Relaxed structures: NbTi3Si4

One point defect at a time was put into strained NbTi3Si4: Si vacancy (site 1 of 2); Ti-on-Nb antisite. The perfect cell has 32 atoms. Its lattice was held, and the atoms relaxed.

NbTi3Si4 (Pmmm), under +1% of biaxial strain in the (001) plane (on the ordered crystal's own axes), relaxed in PBEsol (VASP):
{"group": "Pmmm", "cell": {"a": 3.584, "b": 4.355, "c": 7.492}, "sites": [["Nb", "1f", 0.5, 0.5, 0], ["Si", "2r", 0, 0.5, 0.2551], ["Si", "2s", 0.5, 0, 0.2514], ["Ti", "1a", 0, 0, 0], ["Ti", "1c", 0, 0, 0.5], ["Ti", "1h", 0.5, 0.5, 0.5]]}

A neutral Si vacancy (site 1 of 2) in NbTi3Si4 (Pmmm), under +1% of biaxial strain in the (001) plane (on the ordered crystal's own axes), 32-atom cell, relaxed in PBEsol (VASP):
{"group": "Fmm2", "cell": {"a": 8.71, "b": 14.337, "c": 14.984}, "sites": [["Nb", "8c", 0, 0.1233, 0.2772], ["Nb", "8c", 0, 0.1268, 0.7774], ["Si", "4a", 0, 0, 0.1453], ["Si", "4a", 0, 0, 0.4031], ["Si", "4a", 0, 0, 0.6508], ["Si", "8c", 0, 0.2491, 0.4025], ["Si", "8c", 0, 0.2492, 0.1485], ["Si", "16e", 0.2462, 0.129, 0.9008], ["Si", "16e", 0.2471, 0.1213, 0.1496], ["Ti", "8b", 0.25, 0.25, 0.0289], ["Ti", "8b", 0.25, 0.25, 0.2712], ["Ti", "8c", 0, 0.1244, 0.5249], ["Ti", "8c", 0, 0.1259, 0.0214], ["Ti", "8d", 0.2446, 0, 0.7811], ["Ti", "8d", 0.2491, 0, 0.021]]}

A neutral Ti-on-Nb antisite in NbTi3Si4 (Pmmm), under +1% of biaxial strain in the (001) plane (on the ordered crystal's own axes), 32-atom cell, relaxed in PBEsol (VASP):
{"group": "Fmmm", "cell": {"a": 8.71, "b": 14.337, "c": 14.984}, "sites": [["Nb", "4a", 0, 0, 0], ["Nb", "8h", 0, 0.2499, 0], ["Si", "16j", 0.25, 0.25, 0.1257], ["Si", "16m", 0, 0.1234, 0.3734], ["Si", "16m", 0, 0.1255, 0.1271], ["Si", "16n", 0.2443, 0, 0.3746], ["Ti", "4b", 0, 0, 0.5], ["Ti", "8c", 0, 0.25, 0.25], ["Ti", "8i", 0, 0, 0.248], ["Ti", "16k", 0.25, 0.1248, 0.25], ["Ti", "16o", 0.2492, 0.1248, 0.5]]}
